Relaxed structures: Cu2CdGeS4

One point defect at a time was put into Cu2CdGeS4: Cd vacancy; Cu-on-Cd antisite. The perfect cell has 32 atoms. Its lattice was held, and the atoms relaxed.

A neutral Cd vacancy in Cu2CdGeS4 (I-42m), 32-atom cell, relaxed in r2SCAN (VASP):
{"group": "I-4m2", "cell": {"a": 7.776, "c": 20.937}, "sites": [["Cd", "2b", 0, 0, 0.5], ["Cd", "2c", 0, 0.5, 0.25], ["Cd", "2d", 0, 0.5, 0.75], ["Cu", "16j", 0.24, 0.2493, 0.1208], ["Ge", "4e", 0, 0, 0.2513], ["Ge", "4f", 0, 0.5, 0.0037], ["S", "8i", 0, 0.2254, 0.8168], ["S", "8i", 0, 0.2283, 0.319], ["S", "8i", 0, 0.2588, 0.06], ["S", "8i", 0, 0.2751, 0.5666]]}

A neutral Cd vacancy in Cu2CdGeS4 (I-42m), 32-atom cell, relaxed in PBEsol (GPAW):
{"group": "I-4m2", "cell": {"a": 7.713, "c": 20.934}, "sites": [["Cd", "2b", 0, 0, 0.5], ["Cd", "2c", 0, 0.5, 0.25], ["Cd", "2d", 0, 0.5, 0.75], ["Cu", "16j", 0.2404, 0.2491, 0.1212], ["Ge", "4e", 0, 0, 0.2515], ["Ge", "4f", 0, 0.5, 0.0039], ["S", "8i", 0, 0.2286, 0.8176], ["S", "8i", 0, 0.232, 0.3199], ["S", "8i", 0, 0.2542, 0.0601], ["S", "8i", 0, 0.2725, 0.567]]}

A neutral Cu-on-Cd antisite in Cu2CdGeS4 (I-42m), 32-atom cell, relaxed in r2SCAN (VASP):
{"group": "I-4m2", "cell": {"a": 7.776, "c": 20.937}, "sites": [["Cd", "2b", 0, 0, 0.5], ["Cd", "2c", 0, 0.5, 0.25], ["Cd", "2d", 0, 0.5, 0.75], ["Cu", "2a", 0, 0, 0], ["Cu", "16j", 0.2419, 0.2484, 0.1224], ["Ge", "4e", 0, 0, 0.2518], ["Ge", "4f", 0, 0.5, 0.0006], ["S", "8i", 0, 0.2251, 0.8163], ["S", "8i", 0, 0.2289, 0.3189], ["S", "8i", 0, 0.2569, 0.0604], ["S", "8i", 0, 0.2739, 0.5674]]}

A neutral Cu-on-Cd antisite in Cu2CdGeS4 (I-42m), 32-atom cell, relaxed in PBEsol (GPAW):
{"group": "I-4m2", "cell": {"a": 7.713, "c": 20.934}, "sites": [["Cd", "2b", 0, 0, 0.5], ["Cd", "2c", 0, 0.5, 0.25], ["Cd", "2d", 0, 0.5, 0.75], ["Cu", "2a", 0, 0, 0], ["Cu", "16j", 0.2426, 0.2484, 0.1226], ["Ge", "4e", 0, 0, 0.2517], ["Ge", "4f", 0, 0.5, 0.001], ["S", "8i", 0, 0.2283, 0.8171], ["S", "8i", 0, 0.2321, 0.3195], ["S", "8i", 0, 0.2528, 0.0611], ["S", "8i", 0, 0.2712, 0.5677]]}
